Relaxed structures: WAlN2

Biaxial strain was applied to WAlN2 in the (0001) plane. Positive strain is tensile. Indices refer to the conventional cell of the ordered crystal (P3m1). The atoms and the rest of the lattice relaxed, so that the only stress is the imposed one.

WAlN2 (P3m1), relaxed in r2SCAN (VASP):
{"group": "P3m1", "cell": {"a": 2.978, "c": 5.776}, "sites": [["Al", "1a", 0, 0, 0.874], ["N", "1a", 0, 0, 0.5506], ["N", "1c", "2/3", "1/3", 0.9863], ["W", "1c", "2/3", "1/3", 0.3391]]}

WAlN2 (P3m1), relaxed in AM05 (VASP):
{"group": "P3m1", "cell": {"a": 2.969, "c": 5.764}, "sites": [["Al", "1a", 0, 0, 0.8736], ["N", "1a", 0, 0, 0.5482], ["N", "1c", "2/3", "1/3", 0.9891], ["W", "1c", "2/3", "1/3", 0.3391]]}

WAlN2 (P3m1), -1.2% biaxial strain in the (0001) plane, relaxed in r2SCAN (VASP):
{"group": "P3m1", "cell": {"a": 2.942, "c": 5.812}, "sites": [["Al", "1a", 0, 0, 0.8722], ["N", "1a", 0, 0, 0.5518], ["N", "1c", "2/3", "1/3", 0.9879], ["W", "1c", "2/3", "1/3", 0.3381]]}

WAlN2 (P3m1), -1.2% biaxial strain in the (0001) plane, relaxed in PBEsol (GPAW):
{"group": "P3m1", "cell": {"a": 2.938, "c": 5.813}, "sites": [["Al", "1a", 0, 0, 0.8711], ["N", "1a", 0, 0, 0.5487], ["N", "1c", "2/3", "1/3", 0.9919], ["W", "1c", "2/3", "1/3", 0.3383]]}

WAlN2 (P3m1), -1.2% biaxial strain in the (0001) plane, relaxed in AM05 (VASP):
{"group": "P3m1", "cell": {"a": 2.933, "c": 5.802}, "sites": [["Al", "1a", 0, 0, 0.8716], ["N", "1a", 0, 0, 0.5495], ["N", "1c", "2/3", "1/3", 0.9908], ["W", "1c", "2/3", "1/3", 0.3381]]}

WAlN2 (P3m1), +1.2% biaxial strain in the (0001) plane, relaxed in r2SCAN (VASP):
{"group": "P3m1", "cell": {"a": 3.014, "c": 5.739}, "sites": [["Al", "1a", 0, 0, 0.8758], ["N", "1a", 0, 0, 0.5493], ["N", "1c", "2/3", "1/3", 0.9848], ["W", "1c", "2/3", "1/3", 0.3401]]}

WAlN2 (P3m1), +1.2% biaxial strain in the (0001) plane, relaxed in PBEsol (GPAW):
{"group": "P3m1", "cell": {"a": 3.009, "c": 5.734}, "sites": [["Al", "1a", 0, 0, 0.875], ["N", "1a", 0, 0, 0.546], ["N", "1c", "2/3", "1/3", 0.9884], ["W", "1c", "2/3", "1/3", 0.3406]]}

WAlN2 (P3m1), +1.2% biaxial strain in the (0001) plane, relaxed in AM05 (VASP):
{"group": "P3m1", "cell": {"a": 3.004, "c": 5.725}, "sites": [["Al", "1a", 0, 0, 0.8756], ["N", "1a", 0, 0, 0.5469], ["N", "1c", "2/3", "1/3", 0.9874], ["W", "1c", "2/3", "1/3", 0.3402]]}

WAlN2 (P3m1), +2.4% biaxial strain in the (0001) plane, relaxed in r2SCAN (VASP):
{"group": "P3m1", "cell": {"a": 3.05, "c": 5.699}, "sites": [["Al", "1a", 0, 0, 0.8777], ["N", "1a", 0, 0, 0.5478], ["N", "1c", "2/3", "1/3", 0.9833], ["W", "1c", "2/3", "1/3", 0.3413]]}

WAlN2 (P3m1), +2.4% biaxial strain in the (0001) plane, relaxed in PBEsol (GPAW):
{"group": "P3m1", "cell": {"a": 3.045, "c": 5.693}, "sites": [["Al", "1a", 0, 0, 0.877], ["N", "1a", 0, 0, 0.5444], ["N", "1c", "2/3", "1/3", 0.9866], ["W", "1c", "2/3", "1/3", 0.342]]}

WAlN2 (P3m1), +2.4% biaxial strain in the (0001) plane, relaxed in AM05 (VASP):
{"group": "P3m1", "cell": {"a": 3.04, "c": 5.684}, "sites": [["Al", "1a", 0, 0, 0.8776], ["N", "1a", 0, 0, 0.5453], ["N", "1c", "2/3", "1/3", 0.9856], ["W", "1c", "2/3", "1/3", 0.3415]]}

WAlN2 (P3m1), +2.4% biaxial strain in the (0001) plane, other dimensions held, relaxed in r2SCAN (VASP):
{"group": "P3m1", "cell": {"a": 3.05, "c": 5.776}, "sites": [["Al", "1a", 0, 0, 0.8764], ["N", "1a", 0, 0, 0.5479], ["N", "1c", "2/3", "1/3", 0.9848], ["W", "1c", "2/3", "1/3", 0.3409]]}

WAlN2 (P3m1), +2.4% biaxial strain in the (0001) plane, other dimensions held, relaxed in PBEsol (GPAW):
{"group": "P3m1", "cell": {"a": 3.045, "c": 5.774}, "sites": [["Al", "1a", 0, 0, 0.8757], ["N", "1a", 0, 0, 0.5444], ["N", "1c", "2/3", "1/3", 0.9885], ["W", "1c", "2/3", "1/3", 0.3414]]}

WAlN2 (P3m1), +2.4% biaxial strain in the (0001) plane, other dimensions held, relaxed in AM05 (VASP):
{"group": "P3m1", "cell": {"a": 3.04, "c": 5.764}, "sites": [["Al", "1a", 0, 0, 0.8763], ["N", "1a", 0, 0, 0.5452], ["N", "1c", "2/3", "1/3", 0.9875], ["W", "1c", "2/3", "1/3", 0.341]]}
